Relaxed structures: Cs2InSbBr6

In Cs2InSbBr6, every Sb atom was replaced by Sc, Au or Bi. Each began in the structure of Cs2InSbBr6, and the atoms and the lattice relaxed within its symmetry.

Cs2InScBr6 (Fm-3m), unstable to distortion according to a learned potential, relaxed in PBEsol:
{"group": "Fm-3m", "cell": {"a": 11.393}, "sites": [["Br", "24e", 0, 0, 0.2307], ["Cs", "8c", 0.25, 0.25, 0.25], ["In", "4b", 0, 0, 0.5], ["Sc", "4a", 0, 0, 0]]}

Cs2InAuBr6 (Fm-3m), unstable to distortion according to a learned potential, relaxed in PBEsol:
{"group": "Fm-3m", "cell": {"a": 10.912}, "sites": [["Au", "4a", 0, 0, 0], ["Br", "24e", 0, 0, 0.2495], ["Cs", "8c", 0.25, 0.25, 0.25], ["In", "4b", 0, 0, 0.5]]}

Cs2InBiBr6 (Fm-3m), unstable to distortion according to a learned potential, relaxed in PBEsol:
{"group": "Fm-3m", "cell": {"a": 11.653}, "sites": [["Bi", "4a", 0, 0, 0], ["Br", "24e", 0, 0, 0.2445], ["Cs", "8c", 0.25, 0.25, 0.25], ["In", "4b", 0, 0, 0.5]]}
